Relaxed structures: ScNbH2

In ScNbH2, every Nb atom was replaced by V or Ta. Each began in the structure of ScNbH2, and the atoms and the lattice relaxed within its symmetry.

ScVH2 (Pmmm), unstable to distortion according to a learned potential, relaxed in PBE (VASP):
{"group": "Pmmm", "cell": {"a": 2.921, "b": 3.071, "c": 4.646}, "sites": [["H", "2t", 0.5, 0.5, 0.2755], ["Sc", "1b", 0.5, 0, 0], ["V", "1g", 0, 0.5, 0.5]]}

ScTaH2 (Pmmm), relaxed in PBE (VASP):
{"group": "Pmmm", "cell": {"a": 3.055, "b": 3.063, "c": 4.923}, "sites": [["H", "2t", 0.5, 0.5, 0.2646], ["Sc", "1b", 0.5, 0, 0], ["Ta", "1g", 0, 0.5, 0.5]]}

ScVH2 (Pmmm), held on the lattice of ScNbH2, relaxed in PBE (VASP):
{"group": "Pmmm", "cell": {"a": 3.069, "b": 3.089, "c": 4.916}, "sites": [["H", "2t", 0.5, 0.5, 0.284], ["Sc", "1b", 0.5, 0, 0], ["V", "1g", 0, 0.5, 0.5]]}

ScVH2 (Pmmm), held on the lattice of ScNbH2, relaxed in PBEsol (SIESTA):
{"group": "Pmmm", "cell": {"a": 3.038, "b": 3.045, "c": 4.892}, "sites": [["H", "2t", 0.5, 0.5, 0.2848], ["Sc", "1b", 0.5, 0, 0], ["V", "1g", 0, 0.5, 0.5]]}
